Crystal record: Li2LuCl5 (I4/m)

This crystal was derived from Li2BiF5 (I4/m) by replacing F by Cl, then replacing Bi by Lu.

The geometry is from LDA (VASP, 520 eV cutoff) under symmetry constraints. Single-point runs followed with the hybrid HSE06@PBE (GPAW). Values from the machine-learned potential SevenNet-l3i5 follow a separate relaxation.

Computing times, on virtual CPUs of a shared server
Method | k-points | One run
LDA (VASP) | 6×6×6 | not given
HSE06@PBE (GPAW) | 3×3×3 | 2.1 min on 2 CPUs
SevenNet-l3i5 | n/a | under 1 s on 1 CPU
One run is the wall time to compute the 8-atom cell from scratch, at fixed geometry with those k-points, plus any analysis of its bands, orbitals and charges, which differs between methods.

The HSE06@PBE k-mesh misses a band edge, which was reached by a step of 0.10 eV along the LDA bands.

The crystal is tetragonal (I4/m). Its primitive cell in fractional coordinates:
a, b, c = 6.276, 6.276, 6.276 Å; α, β, γ = 100°, 100°, 130.74°
Li 0.75 0.25 0.5
Li 0.25 0.75 0.5
Cl 0.8936 0.7046 0.5982
Cl 0.2954 0.8936 0.189
Cl 0.7046 0.1064 0.811
Cl 0.1064 0.2954 0.4018
Cl 0.5 0.5 0
Lu 0 0 0

Lu has 6 Cl at 2.53 to 2.62 Å.

Band gap (eV): LDA gives 4.70, HSE06@PBE gives 6.45
Formation energy (eV/atom): LDA gives −2.177, SevenNet-l3i5 gives −2.013
Volume per atom (Å³): LDA gives 21.28, SevenNet-l3i5 gives 24.22
Bulk modulus (GPa): SevenNet-l3i5 gives 20

In LDA the gap is indirect; the valence edge is mainly Cl p; the conduction edge is mainly Lu d.

At 0 K, SevenNet-l3i5 finds it unstable, with imaginary vibration at the zone centre (down to 32i cm⁻¹).